Tetragonal Co4Pt5 from first principles

The starting structure is a calculated one from the Alexandria database (agm003292507).

Method
PBEsol: plane-wave DFT (Quantum ESPRESSO), gave the structure
PET-OMat-S: machine-learned potential, relaxed for itself
r2SCAN: meta-GGA DFT (VASP), relaxed for itself

Computing times, on virtual CPUs of a shared Intel Xeon server
Method | k-points | One run
PBEsol (Quantum ESPRESSO) | 8×8×8 | 3.3 min on 16 CPUs
r2SCAN (VASP) | 8×8×8 | not given
PET-OMat-S | n/a | under 1 s on 1 CPU
PBEsol+DMFT (w2dynamics) | 10×10×10 | not given
One run is the wall time to compute the 9-atom cell from scratch, at fixed geometry with those k-points, plus any analysis of its bands, orbitals and charges, which differs between methods. DMFT's k-points and times are for primitive cells, which can have fewer atoms, and one run covers its bands and all the iterations of its loop.

The density of states is a broadened average over interpolated bands, and can be 20% or more from the value at the Fermi level itself. Bulk Co4Pt5 was computed with parallel spins. At its relaxed geometry under PBEsol, one antiparallel start ends about 185 meV per magnetic atom higher, and no other order was tried.

Properties
Property | Method and value
Formation energy (eV/atom) | PBEsol gives −0.063, PET-OMat-S gives −0.081, r2SCAN gives −0.122
Spin moment per atom (μB) | PBEsol gives 1.03, r2SCAN gives 1.11
Volume per atom (Å³) | PBEsol gives 13.19, PET-OMat-S gives 13.73, r2SCAN gives 13.63
Bulk modulus (GPa) | PET-OMat-S gives 180
Density of states at E_F (states/eV per atom) | PBEsol gives 0.95, r2SCAN gives 0.67

It has no band gap in PBEsol, and the states at the Fermi level are mainly Co d and Pt d. Dynamical mean-field theory (PBEsol+DMFT in w2dynamics; U = 7.3 eV and J = 0.88 eV on Co d) describes the paramagnet at 600 K. Such results depend on U and J. The paramagnet is a metal whose quasiparticles are damped, so its mass enhancement is rough. It has a mass enhancement of 2.5 and unscreened d moments of up to 1.2 μB.

Stability
At 0 K, PET-OMat-S finds no imaginary vibration in a supercell of 72 atoms.

Structure
The crystal is tetragonal (I4/mmm). Its primitive cell in POSCAR format:
Co4Pt5
1.0
-4.0201 4.0201 1.8365
4.0201 -4.0201 1.8365
4.0201 4.0201 -1.8365
Co Pt
4 5
Direct
0.3284 0.3284 0.6568
0.6716 0.6716 0.3432
0.3284 0.6716 0
0.6716 0.3284 0
0 0 0
0 0.3243 0.3243
0 0.6757 0.6757
0.3243 0 0.3243
0.6757 0 0.6757